Relaxed structures: Sr2InSbO6

One point defect at a time was put into Sr2InSbO6: In vacancy; Sr-on-Sb antisite; In-on-Sb antisite. The perfect cell has 40 atoms. Its lattice was held, and the atoms relaxed.

A neutral In vacancy in Sr2InSbO6 (P21/c), 40-atom cell, spin-polarized, relaxed in r2SCAN:
{"group": "P-1", "cell": {"a": 8.125, "b": 8.125, "c": 9.93, "alpha": 114.03, "beta": 114.03, "gamma": 90.16}, "sites": [["In", "1g", 0, 0.5, 0.5], ["In", "2i", 0.2523, 0.2466, 0.0025], ["O", "2i", 0.0114, 0.2187, 0.4557], ["O", "2i", 0.0248, 0.7272, 0.0306], ["O", "2i", 0.0944, 0.5587, 0.7516], ["O", "2i", 0.1674, 0.1512, 0.7448], ["O", "2i", 0.1881, 0.9675, 0.9616], ["O", "2i", 0.2159, 0.953, 0.4683], ["O", "2i", 0.2799, 0.5503, 0.5415], ["O", "2i", 0.3117, 0.5345, 0.0416], ["O", "2i", 0.3333, 0.3543, 0.2583], ["O", "2i", 0.3911, 0.8616, 0.2203], ["O", "2i", 0.461, 0.7608, 0.9447], ["O", "2i", 0.4858, 0.2735, 0.5186], ["Sb", "1b", 0, 0, 0.5], ["Sb", "1h", 0.5, 0.5, 0.5], ["Sb", "2i", 0.2369, 0.7387, 0.9776], ["Sr", "2i", 0.1586, 0.092, 0.2623], ["Sr", "2i", 0.1657, 0.6319, 0.2591], ["Sr", "2i", 0.3645, 0.3743, 0.7328], ["Sr", "2i", 0.3691, 0.8926, 0.7328]]}

A neutral In vacancy in Sr2InSbO6 (P21/c), 40-atom cell, spin-polarized, relaxed in PBEsol:
{"group": "P-1", "cell": {"a": 8.119, "b": 8.119, "c": 9.904, "alpha": 113.93, "beta": 113.93, "gamma": 90.46}, "sites": [["In", "1g", 0, 0.5, 0.5], ["In", "2i", 0.2498, 0.2445, 0.9999], ["O", "2i", 0.0244, 0.2216, 0.4608], ["O", "2i", 0.0265, 0.7283, 0.0354], ["O", "2i", 0.0949, 0.5569, 0.7526], ["O", "2i", 0.1727, 0.1456, 0.7419], ["O", "2i", 0.181, 0.9583, 0.9432], ["O", "2i", 0.2125, 0.9404, 0.4626], ["O", "2i", 0.2796, 0.5587, 0.541], ["O", "2i", 0.3085, 0.5267, 0.0374], ["O", "2i", 0.3312, 0.3457, 0.2579], ["O", "2i", 0.3898, 0.8902, 0.2203], ["O", "2i", 0.4632, 0.7582, 0.9437], ["O", "2i", 0.4837, 0.282, 0.5325], ["Sb", "1b", 0, 0, 0.5], ["Sb", "1h", 0.5, 0.5, 0.5], ["Sb", "2i", 0.2407, 0.7394, 0.9826], ["Sr", "2i", 0.1641, 0.0901, 0.2663], ["Sr", "2i", 0.1683, 0.6249, 0.2558], ["Sr", "2i", 0.3637, 0.8918, 0.7365], ["Sr", "2i", 0.3664, 0.3819, 0.7438]]}

A neutral Sr-on-Sb antisite in Sr2InSbO6 (P21/c), 40-atom cell, spin-polarized, relaxed in r2SCAN:
{"group": "P-1", "cell": {"a": 8.125, "b": 8.125, "c": 9.93, "alpha": 114.03, "beta": 114.03, "gamma": 90.16}, "sites": [["In", "1a", 0, 0, 0], ["In", "1e", 0.5, 0.5, 0], ["In", "2i", 0.2497, 0.7468, 0.4955], ["O", "2i", 0.034, 0.3045, 0.5447], ["O", "2i", 0.0608, 0.2802, 0.0332], ["O", "2i", 0.0765, 0.1066, 0.2625], ["O", "2i", 0.147, 0.6591, 0.2404], ["O", "2i", 0.2209, 0.5257, 0.9671], ["O", "2i", 0.2338, 0.0263, 0.5342], ["O", "2i", 0.2603, 0.4649, 0.4546], ["O", "2i", 0.2679, 0.9908, 0.0662], ["O", "2i", 0.336, 0.7885, 0.7337], ["O", "2i", 0.4134, 0.4028, 0.7369], ["O", "2i", 0.4256, 0.229, 0.9301], ["O", "2i", 0.4683, 0.1947, 0.4627], ["Sb", "1c", 0, 0.5, 0], ["Sb", "2i", 0.2488, 0.2497, 0.4999], ["Sr", "1d", 0.5, 0, 0], ["Sr", "2i", 0.0979, 0.6309, 0.7497], ["Sr", "2i", 0.1025, 0.1452, 0.7423], ["Sr", "2i", 0.3855, 0.3547, 0.2501], ["Sr", "2i", 0.3983, 0.8573, 0.2561]]}

A neutral Sr-on-Sb antisite in Sr2InSbO6 (P21/c), 40-atom cell, spin-polarized, relaxed in PBEsol (doubtful):
{"group": "P-1", "cell": {"a": 8.119, "b": 8.119, "c": 9.904, "alpha": 113.93, "beta": 113.93, "gamma": 90.46}, "sites": [["In", "1a", 0, 0, 0], ["In", "1e", 0.5, 0.5, 0], ["In", "2i", 0.2475, 0.746, 0.4919], ["O", "2i", 0.0382, 0.3119, 0.5515], ["O", "2i", 0.0678, 0.2851, 0.0409], ["O", "2i", 0.072, 0.1054, 0.2635], ["O", "2i", 0.1481, 0.6705, 0.2395], ["O", "2i", 0.2188, 0.5276, 0.9628], ["O", "2i", 0.2321, 0.0282, 0.5387], ["O", "2i", 0.2619, 0.4639, 0.4514], ["O", "2i", 0.2624, 0.9828, 0.0589], ["O", "2i", 0.3348, 0.7927, 0.7313], ["O", "2i", 0.422, 0.4031, 0.7368], ["O", "2i", 0.4258, 0.2354, 0.9394], ["O", "2i", 0.4666, 0.1894, 0.4589], ["Sb", "1c", 0, 0.5, 0], ["Sb", "2i", 0.2494, 0.2493, 0.5005], ["Sr", "1d", 0.5, 0, 0], ["Sr", "2i", 0.0991, 0.638, 0.7507], ["Sr", "2i", 0.1061, 0.1484, 0.7458], ["Sr", "2i", 0.3898, 0.3468, 0.25], ["Sr", "2i", 0.4022, 0.8577, 0.2529]]}

A neutral In-on-Sb antisite in Sr2InSbO6 (P21/c), 40-atom cell, spin-polarized, relaxed in r2SCAN:
{"group": "P-1", "cell": {"a": 8.125, "b": 8.125, "c": 9.93, "alpha": 114.03, "beta": 114.03, "gamma": 90.16}, "sites": [["In", "1a", 0, 0, 0], ["In", "1d", 0.5, 0, 0], ["In", "1e", 0.5, 0.5, 0], ["In", "2i", 0.2477, 0.7479, 0.4942], ["O", "2i", 0.0325, 0.3064, 0.5415], ["O", "2i", 0.0577, 0.2831, 0.041], ["O", "2i", 0.0847, 0.1048, 0.2617], ["O", "2i", 0.1466, 0.6674, 0.2383], ["O", "2i", 0.2202, 0.5171, 0.9631], ["O", "2i", 0.2334, 0.0287, 0.5353], ["O", "2i", 0.2642, 0.4697, 0.4599], ["O", "2i", 0.2688, 0.9821, 0.0421], ["O", "2i", 0.3444, 0.8268, 0.7467], ["O", "2i", 0.4136, 0.3999, 0.7384], ["O", "2i", 0.4397, 0.23, 0.9571], ["O", "2i", 0.4699, 0.1955, 0.4631], ["Sb", "1c", 0, 0.5, 0], ["Sb", "2i", 0.2503, 0.2506, 0.5004], ["Sr", "2i", 0.1091, 0.6396, 0.7517], ["Sr", "2i", 0.1135, 0.1409, 0.749], ["Sr", "2i", 0.3897, 0.35, 0.2483], ["Sr", "2i", 0.3982, 0.8636, 0.2505]]}

A neutral In-on-Sb antisite in Sr2InSbO6 (P21/c), 40-atom cell, spin-polarized, relaxed in PBEsol:
{"group": "P-1", "cell": {"a": 8.119, "b": 8.119, "c": 9.904, "alpha": 113.93, "beta": 113.93, "gamma": 90.46}, "sites": [["In", "1a", 0, 0, 0], ["In", "1d", 0.5, 0, 0], ["In", "1e", 0.5, 0.5, 0], ["In", "2i", 0.247, 0.7475, 0.4933], ["O", "2i", 0.0358, 0.3126, 0.5477], ["O", "2i", 0.0632, 0.2862, 0.0465], ["O", "2i", 0.0784, 0.1036, 0.262], ["O", "2i", 0.1479, 0.6754, 0.2384], ["O", "2i", 0.2185, 0.5185, 0.9592], ["O", "2i", 0.2317, 0.0299, 0.539], ["O", "2i", 0.2652, 0.4682, 0.456], ["O", "2i", 0.2684, 0.9817, 0.0438], ["O", "2i", 0.344, 0.8233, 0.7454], ["O", "2i", 0.4205, 0.4009, 0.7384], ["O", "2i", 0.438, 0.2298, 0.9551], ["O", "2i", 0.4678, 0.1905, 0.4591], ["Sb", "1c", 0, 0.5, 0], ["Sb", "2i", 0.2502, 0.2505, 0.5005], ["Sr", "2i", 0.1077, 0.6435, 0.7526], ["Sr", "2i", 0.1137, 0.1453, 0.7507], ["Sr", "2i", 0.392, 0.3451, 0.2485], ["Sr", "2i", 0.402, 0.8628, 0.2491]]}
